Crystal record: SnC4 (R3m)

This crystal was derived from GeC4 (R3m; itself made from C by substitution) by replacing Ge by Sn.

How was it computed?
VASP relaxed the cell in PBE, with PBE PAW potentials (C, Sn_d), a 520 eV cutoff, Gaussian smearing of 0.1 eV. A copy was also relaxed with the machine-learned potential PET-OMat-S.

Computing times, on virtual CPUs of a shared server
Method | k-points | One run
PBE (VASP) | 12×12×12 | 3.3 min on 2 CPUs
PET-OMat-S | n/a | under 1 s on 1 CPU
One run is the wall time to compute the 10-atom cell from scratch, at fixed geometry with those k-points, plus any analysis of its bands, orbitals and charges, which differs between methods.

An atom moved by 1.0 Å as the cell relaxed, so its bonds may not be those that it was built with. The cell's proportions changed by 33% as it relaxed. A machine-learned potential finds that this structure, once disturbed, distorts and gains at least 826 meV per atom. The density of states is a broadened average over interpolated bands, and can be 20% or more from the value at the Fermi level itself. The formation energy's elemental references include diamond-cubic C.

Where are the atoms?
data_SnC4
_symmetry_space_group_name_H-M 'R3m'
_symmetry_Int_Tables_number 160
_cell_length_a 2.718
_cell_length_b 2.718
_cell_length_c 44.429
_cell_angle_alpha 90
_cell_angle_beta 90
_cell_angle_gamma 120
loop_
_atom_site_label
_atom_site_fract_x
_atom_site_fract_y
_atom_site_fract_z
C1 0 0 0.0279
C2 0 0 0.3709
C3 0 0 0.4063
C4 0 0 0.7511
C5 0 0 0.7857
C6 0 0 0.1311
C7 0 0 0.1644
C8 0 0 0.5965
Sn1 0 0 0.543
Sn2 0 0 0.9732

What is known of its stability?
At 0 K, PET-OMat-S finds no imaginary vibration at the zone centre. In PBE it is unstable against its elements.

What does the calculation predict?
Property | Method and value
Formation energy (eV/atom) | PBE gives 1.310, PET-OMat-S gives 1.307
Volume per atom (Å³) | PBE gives 9.48, PET-OMat-S gives 9.45
Bulk modulus (GPa) | PET-OMat-S gives 200
Density of states at E_F (states/eV per atom) | PBE gives 0.30

It has no band gap in PBE, and the states at the Fermi level are mainly C p.